GdRuGa3 (Pm-3m)

The starting structure is Materials Project mp-1104851.

Method
VASP relaxed the atoms and the lattice in PBE+U, with PBE PAW potentials (Ga_d, Ru_pv, Gd), a 520 eV cutoff, Gaussian smearing of 0.1 eV, U = 6 eV on Gd f and 4×4×4 k-points along the computed cell's own vectors. The spins are collinear and spin–orbit coupling is left out, so no moment has an orbital part. An atom's moment is the part within a sphere round it, so the atoms' moments needn't add up to the cell's. In a test, a search of spin orders like the one below ended with antiparallel spins for three in four known antiferromagnets, and with parallel ones for seven in eight ferromagnets.

Computing times, on virtual CPUs of a shared server
Method | k-points | Work | Runs | Total CPU time
PBE+U (VASP) | 4×4×4 | 1 cell of 15 atoms, relaxed | 4 | 4.9 h
A total includes any relaxation, mostly from another method's geometry, and further runs for band edges, spin states, other properties or references, whose cells and meshes can differ.

The PBE+U formation energy is against the pure elements, each relaxed by the same method, and has no fitted corrections. In a test on known compounds, such values lay typically 0.05 eV per atom from measured enthalpies, and over 0.18 in one case of ten. It doesn't show whether the crystal is stable against other compounds.

Results
Net spin moment of the 15-atom cell: PBE+U gives 7.04 μB
Formation energy: PBE+U gives −0.539 eV/atom
Volume: PBE+U gives 18.10 Å³ per atom

In PBE+U the state given has antiparallel spins that don't cancel, and no gap or one of under 0.1 eV. Its spins started with sizes of 7 μB on Gd. The crystal was first relaxed from a start with parallel spins, and one other pattern of signs was then tried at that geometry. That lay 7 meV per atom of Gd below the first state, so it was relaxed in its turn and is the one given. The first had parallel spins, with a net moment of 21.12 μB for this cell. So small a difference leaves the true order open. The relaxation kept the symmetry of the atoms and their starting spins. Any distortions of under 0.02 Å were then averaged out.

Structure
The crystal is cubic (Pm-3m). Its 15-atom cell in JSON:
{"lattice_angstrom": [[6.4749, 0.0, 0.0], [0.0, 6.4749, 0.0], [0.0, 0.0, 6.4749]], "species": ["Ga", "Ga", "Ga", "Ga", "Ga", "Ga", "Ga", "Ga", "Ga", "Ru", "Ru", "Ru", "Gd", "Gd", "Gd"], "fractional": [[0.5, 0.5, 0.5], [0.2093, 0.2093, 0.7907], [0.2093, 0.7907, 0.2093], [0.7907, 0.2093, 0.2093], [0.7907, 0.7907, 0.7907], [0.7907, 0.7907, 0.2093], [0.7907, 0.2093, 0.7907], [0.2093, 0.7907, 0.7907], [0.2093, 0.2093, 0.2093], [0.0, 0.0, 0.5], [0.0, 0.5, 0.0], [0.5, 0.0, 0.0], [0.5, 0.5, 0.0], [0.5, 0.0, 0.5], [0.0, 0.5, 0.5]]}

Spin moments in μB, in the same order of atoms:
PBE+U: 0.00 0.00 0.00 0.00 0.00 0.00 0.00 0.00 0.00 −0.04 −0.04 0.00 6.91 6.91 −6.92